Relaxed structures: Cs2NaYbCl6

In Cs2NaYbCl6, one Cl atom in 24 was replaced by O or Br. All runs used one cell of 40 atoms, in which the atoms and the lattice relaxed.

Cs2NaYbCl6 (Fm-3m), relaxed in PBEsol (VASP):
{"group": "Fm-3m", "cell": {"a": 10.577}, "sites": [["Cl", "24e", 0, 0, 0.258], ["Cs", "8c", 0.25, 0.25, 0.25], ["Na", "4a", 0, 0, 0], ["Yb", "4b", 0, 0, 0.5]]}

Cs2NaYbCl6 (Fm-3m), relaxed in LDA (our DFT code):
{"group": "Fm-3m", "cell": {"a": 10.344}, "sites": [["Cl", "24e", 0, 0, 0.2537], ["Cs", "8c", 0.25, 0.25, 0.25], ["Na", "4a", 0, 0, 0], ["Yb", "4b", 0, 0, 0.5]]}

Cs2NaYbCl6 (Fm-3m), relaxed in r2SCAN (our DFT code):
{"group": "Fm-3m", "cell": {"a": 10.692}, "sites": [["Cl", "24e", 0, 0, 0.2563], ["Cs", "8c", 0.25, 0.25, 0.25], ["Na", "4a", 0, 0, 0], ["Yb", "4b", 0, 0, 0.5]]}

O substituting for Cl in Cs2NaYbCl6 (Fm-3m), 1 in 24, relaxed in PBEsol (VASP) (doubtful):
{"group": "P4mm", "cell": {"a": 10.572, "c": 10.473}, "sites": [["Cl", "1a", 0, 0, 0.2571], ["Cl", "1a", 0, 0, 0.744], ["Cl", "1b", 0.5, 0.5, 0.7328], ["Cl", "2c", 0, 0.5, 0.2433], ["Cl", "2c", 0, 0.5, 0.7565], ["Cl", "4e", 0, 0.2421, 0.5003], ["Cl", "4e", 0, 0.2583, 0.9992], ["Cl", "4f", 0.2431, 0.5, 0.0034], ["Cl", "4f", 0.2567, 0.5, 0.4865], ["Cs", "4d", 0.2474, 0.2474, 0.2496], ["Cs", "4d", 0.2556, 0.2556, 0.7493], ["Na", "1a", 0, 0, 0.9995], ["Na", "1b", 0.5, 0.5, 0.0578], ["Na", "2c", 0, 0.5, 0.4994], ["O", "1b", 0.5, 0.5, 0.2789], ["Yb", "1a", 0, 0, 0.5018], ["Yb", "1b", 0.5, 0.5, 0.4755], ["Yb", "2c", 0, 0.5, 0.0007]]}

O substituting for Cl in Cs2NaYbCl6 (Fm-3m), 1 in 24, relaxed in LDA (our DFT code):
{"group": "P4mm", "cell": {"a": 10.322, "c": 10.233}, "sites": [["Cl", "1a", 0, 0, 0.2521], ["Cl", "1a", 0, 0, 0.747], ["Cl", "1b", 0.5, 0.5, 0.733], ["Cl", "2c", 0, 0.5, 0.246], ["Cl", "2c", 0, 0.5, 0.7512], ["Cl", "4e", 0, 0.2465, 0.4994], ["Cl", "4e", 0, 0.2538, 0.9985], ["Cl", "4f", 0.249, 0.5, 0.0005], ["Cl", "4f", 0.2529, 0.5, 0.4915], ["Cs", "4d", 0.2496, 0.2496, 0.2502], ["Cs", "4d", 0.2538, 0.2538, 0.7476], ["Na", "1a", 0, 0, 0.9989], ["Na", "1b", 0.5, 0.5, 0.0656], ["Na", "2c", 0, 0.5, 0.4985], ["O", "1b", 0.5, 0.5, 0.2852], ["Yb", "1a", 0, 0, 0.5001], ["Yb", "1b", 0.5, 0.5, 0.4772], ["Yb", "2c", 0, 0.5, 0.9992]]}

Br substituting for Cl in Cs2NaYbCl6 (Fm-3m), 1 in 24, relaxed in PBEsol (VASP):
{"group": "P4mm", "cell": {"a": 10.577, "c": 10.66}, "sites": [["Br", "1b", 0.5, 0.5, 0.2529], ["Cl", "1a", 0, 0, 0.259], ["Cl", "1a", 0, 0, 0.7406], ["Cl", "1b", 0.5, 0.5, 0.7439], ["Cl", "2c", 0, 0.5, 0.2404], ["Cl", "2c", 0, 0.5, 0.7588], ["Cl", "4e", 0, 0.2419, 0.4996], ["Cl", "4e", 0, 0.2578, 0.0001], ["Cl", "4f", 0.2416, 0.5, 0.998], ["Cl", "4f", 0.2581, 0.5, 0.5044], ["Cs", "4d", 0.2485, 0.2485, 0.2496], ["Cs", "4d", 0.2491, 0.2491, 0.7505], ["Na", "1a", 0, 0, 0.9998], ["Na", "1b", 0.5, 0.5, 0.9916], ["Na", "2c", 0, 0.5, 0.4999], ["Yb", "1a", 0, 0, 0.4998], ["Yb", "1b", 0.5, 0.5, 0.5064], ["Yb", "2c", 0, 0.5, 0.9994]]}

Br substituting for Cl in Cs2NaYbCl6 (Fm-3m), 1 in 24, relaxed in LDA (our DFT code):
{"group": "P4mm", "cell": {"a": 10.346, "c": 10.42}, "sites": [["Br", "1b", 0.5, 0.5, 0.2485], ["Cl", "1a", 0, 0, 0.2549], ["Cl", "1a", 0, 0, 0.7458], ["Cl", "1b", 0.5, 0.5, 0.7466], ["Cl", "2c", 0, 0.5, 0.2454], ["Cl", "2c", 0, 0.5, 0.7546], ["Cl", "4e", 0, 0.2463, 0.5002], ["Cl", "4e", 0, 0.2535, 0.0001], ["Cl", "4f", 0.2461, 0.5, 0.9993], ["Cl", "4f", 0.2538, 0.5, 0.502], ["Cs", "4d", 0.2469, 0.2469, 0.2502], ["Cs", "4d", 0.2488, 0.2488, 0.7504], ["Na", "1a", 0, 0, 0.0003], ["Na", "1b", 0.5, 0.5, 0.9898], ["Na", "2c", 0, 0.5, 0.4999], ["Yb", "1a", 0, 0, 0.5007], ["Yb", "1b", 0.5, 0.5, 0.5056], ["Yb", "2c", 0, 0.5, 0.9999]]}

Br substituting for Cl in Cs2NaYbCl6 (Fm-3m), 1 in 24, relaxed in r2SCAN (our DFT code):
{"group": "P4mm", "cell": {"a": 10.695, "c": 10.77}, "sites": [["Br", "1b", 0.5, 0.5, 0.2504], ["Cl", "1a", 0, 0, 0.2576], ["Cl", "1a", 0, 0, 0.7428], ["Cl", "1b", 0.5, 0.5, 0.7451], ["Cl", "2c", 0, 0.5, 0.243], ["Cl", "2c", 0, 0.5, 0.7568], ["Cl", "4e", 0, 0.2438, 0.5], ["Cl", "4e", 0, 0.2562, 0.0001], ["Cl", "4f", 0.2431, 0.5, 0.9991], ["Cl", "4f", 0.2567, 0.5, 0.5025], ["Cs", "4d", 0.2472, 0.2472, 0.2502], ["Cs", "4d", 0.249, 0.249, 0.7503], ["Na", "1a", 0, 0, 0.9998], ["Na", "1b", 0.5, 0.5, 0.99], ["Na", "2c", 0, 0.5, 0.4999], ["Yb", "1a", 0, 0, 0.5004], ["Yb", "1b", 0.5, 0.5, 0.5059], ["Yb", "2c", 0, 0.5, 0.9997]]}
